Rb2PdPtO4 (P1)

Rb2PdPtO4 was built from Rb2PdPtO4 (Amm2) by rearranging the Pd and Pt atoms into a pattern of space group P1.

Method
r2SCAN: meta-GGA DFT (VASP), gave the structure
SevenNet-0: machine-learned potential, relaxed for itself

Computing times, on virtual CPUs of a shared Intel Xeon server
Method | k-points | One run
r2SCAN (VASP) | 5×4×4 | 12 min on 16 CPUs
SevenNet-0 | n/a | under 1 s on 1 CPU
One run is the wall time to compute the 24-atom cell from scratch, at fixed geometry with those k-points, plus any analysis of its bands, orbitals and charges, which differs between methods.

The density of states is a broadened average over interpolated bands, and can be 20% or more from the value at the Fermi level itself.

Structure
The crystal is triclinic (P1). Its primitive cell in POSCAR format:
Rb2PdPtO4
1.0
4.765 0 -5.999
-2.3807 6.0196 -5.9975
2.3817 6.0208 5.9983
O Rb Pd Pt
12 6 3 3
Direct
0.0815 0.671 0.5048
0.4154 0.0007 0.1723
0.7477 0.3383 0.8419
0.2527 0.8397 0.3366
0.585 0.1725 0.0042
0.9175 0.507 0.6689
0.0847 0.8857 0.7129
0.4179 0.2192 0.3833
0.752 0.5486 0.0467
0.2478 0.0479 0.5506
0.5819 0.3803 0.2189
0.916 0.7146 0.8842
0.0053 0.9946 0.9991
0.3283 0.3315 0.662
0.6663 0.667 0.3317
0.1719 0.5535 0.225
0.4999 0.893 0.8913
0.8283 0.2243 0.5548
0.9999 0.6971 0.6951
0.3342 0.0304 0.3624
0.4992 0.1896 0.193
0.6658 0.3617 0.0313
0.1667 0.8585 0.5234
0.8341 0.5253 0.8572

Stability
At 0 K, SevenNet-0 finds no imaginary vibration at the zone centre.

Properties
Formation energy (eV/atom): r2SCAN gives −1.023, SevenNet-0 gives −0.960
Volume per atom (Å³): r2SCAN gives 21.50, SevenNet-0 gives 22.57
Bulk modulus (GPa): SevenNet-0 gives 31
Density of states within 0.4 eV of E_F (states/eV per atom): r2SCAN gives 0.61

It has no band gap in r2SCAN, and the states at the Fermi level are mainly O p, Pt d and Pd d.